Relaxed structures: WMoCr

The outermost plane of Cr on both faces of a (100) film of WMoCr was replaced by V, Mn or Fe. The film has 18 atoms in its cell. They relaxed, at the in-plane lattice that an earlier step gave it.

A (100) film of WMoCr, about 9 Å thick (on the ordered crystal's own axes), relaxed in PBEsol:
18
Lattice="3.0488 0 0 0 9.1318 0 0 0 20.6219" pbc="T T F"
W 1.524 1.924 6.641
Mo 1.524 5.38 6.563
Cr 1.524 8.645 6.794
Mo 0 3.778 7.921
W 0 6.935 7.97
Cr 0 0.687 8.167
Mo 1.524 5.329 9.534
W 1.524 2.195 9.577
Cr 1.524 8.414 9.585
Cr 0 0.717 11.037
W 0 6.936 11.045
Mo 0 3.802 11.088
Cr 1.524 8.445 12.455
W 1.524 2.197 12.652
Mo 1.524 5.353 12.701
Cr 0 0.487 13.828
W 0 7.208 13.981
Mo 0 3.752 14.059

A (100) film of WMoCr, about 9 Å thick (on the ordered crystal's own axes), with V for the outermost Cr, relaxed in PBEsol:
18
Lattice="3.0488 0 0 0 9.1318 0 0 0 20.4965" pbc="T T F"
Mo 1.524 5.379 6.504
W 1.524 1.945 6.577
V 1.524 8.637 6.597
Mo 0 3.785 7.856
W 0 6.932 7.922
Cr 0 0.701 8.1
W 1.524 2.19 9.503
Mo 1.524 5.339 9.474
Cr 1.524 8.415 9.497
Cr 0 0.717 10.999
Mo 0 3.793 11.022
W 0 6.942 10.994
Cr 1.524 8.431 12.396
W 1.524 2.2 12.575
Mo 1.524 5.347 12.64
V 0 0.495 13.899
W 0 7.187 13.92
Mo 0 3.753 13.992

A (100) film of WMoCr, about 9 Å thick (on the ordered crystal's own axes), with Mn for the outermost Cr, spin-polarized, relaxed in PBEsol:
18
Lattice="3.0488 0 0 0 9.1318 0 0 0 20.4965" pbc="T T F"
Mo 1.524 5.417 6.492
W 1.524 1.949 6.616
Mn 1.524 8.533 6.66
Mo 0 3.789 7.855
W 0 6.929 7.918
Cr 0 0.722 8.065
W 1.524 2.194 9.521
Mo 1.524 5.332 9.48
Cr 1.524 8.413 9.522
Cr 0 0.719 10.974
Mo 0 3.8 11.016
W 0 6.938 10.976
Cr 1.524 8.409 12.431
W 1.524 2.203 12.579
Mo 1.524 5.342 12.642
Mn 0 0.599 13.836
W 0 7.183 13.881
Mo 0 3.715 14.005

A (100) film of WMoCr, about 9 Å thick (on the ordered crystal's own axes), with Fe for the outermost Cr, spin-polarized, relaxed in PBEsol:
18
Lattice="3.0488 0 0 0 9.1318 0 0 0 20.4965" pbc="T T F"
Mo 1.524 5.432 6.484
W 1.524 1.951 6.628
Fe 1.524 8.513 6.797
Mo 0 3.787 7.85
W 0 6.937 7.91
Cr 0 0.709 8.052
W 1.524 2.197 9.528
Mo 1.524 5.329 9.481
Cr 1.524 8.422 9.547
Cr 0 0.71 10.949
Mo 0 3.803 11.016
W 0 6.934 10.968
Cr 1.524 8.423 12.445
W 1.524 2.195 12.586
Mo 1.524 5.344 12.646
Fe 0 0.618 13.7
W 0 7.181 13.869
Mo 0 3.7 14.012
